CaTaO2 (C2/m)

This crystal was derived from CaVO2 (R-3m) by replacing V by Ta.

Method
We optimised the atoms and lattice with plane-wave r2SCAN in VASP, keeping the symmetry. We then ran the hybrid HSE06 (VASP) and RPA@r2SCAN (VASP) on the result. For comparison we relaxed it with PBEsol (VASP).

Computing times, on virtual CPUs of a shared Intel Xeon server
Method | k-points | One run
r2SCAN (VASP) | 13×13×6 | not given
r2SCAN (GPAW) | 13×13×6 | 5.8 min on 4 CPUs
PBEsol (VASP) | 13×13×6 | not given
r2SCAN+rVV10 (VASP) | 13×13×6 | not given
OFR2 (VASP) | 13×13×6 | not given
HSE06 (VASP) | 10×10×6 | not given
HSE12 (VASP) | 10×10×6 | not given
RPA@r2SCAN (VASP) | n/a | not given
One run is the wall time to compute the 4-atom cell from scratch, at fixed geometry with those k-points, plus any analysis of its bands, orbitals and charges, which differs between methods. HSE06 (VASP) takes its exact exchange from every second k-point along each axis. HSE12 (VASP) takes its exact exchange from every second k-point along each axis. The RPA's time for a cell covers about twenty starts of its program, on the primitive cell and several k-meshes, which count as one run.

To within 0.02 Å, the relaxed crystal has the higher symmetry R-3m. A machine-learned potential finds that this structure, once disturbed, distorts and gains at least 30 meV per atom. In a test of crystals so near a higher symmetry, about one in twenty had stopped over 1 meV per atom short of its minimum. The RPA's numerical error is about 5 meV per atom in a crystal with a clear gap and 15 in one without, or at times three times that, so it doesn't resolve smaller differences. The Fermi velocity is from interpolated bands, which at times puts it 10 to 20% too low. HSE06 tends to make a metal's bands too wide and its moments too large, so a GGA is often nearer to measurement. The density of states is a broadened average over interpolated bands, and can be 20% or more from the value at the Fermi level itself.

Structure
The crystal is monoclinic, C2/m (No. 12), with a = 5.276 Å, b = 3.034 Å, c = 6.139 Å, β = 106.5°. Its sites are O 4i (0.748, 0, 0.245); Ca 2a (0, 0, 0); Ta 2d (0, 1/2, 1/2).

Properties
Property | Method and value
Formation energy (eV/atom) | r2SCAN gives −2.223, PBEsol gives −2.159, RPA@r2SCAN gives −2.181
Volume per atom (Å³) | r2SCAN gives 11.78, PBEsol gives 11.50
Density of states at E_F (states/eV per atom) | r2SCAN gives 0.23, HSE06 gives 0.19, PBEsol gives 0.27
Mean Fermi velocity (10⁵ m/s) | r2SCAN gives 6.7, HSE06 gives 8.5, PBEsol gives 6.4

It has no band gap in r2SCAN, and the states at the Fermi level are mainly Ta d. It has none in HSE06 or HSE12 either. The machine-learned potential MACE-MPA-0 has no result, as it relaxes the parent to another structure.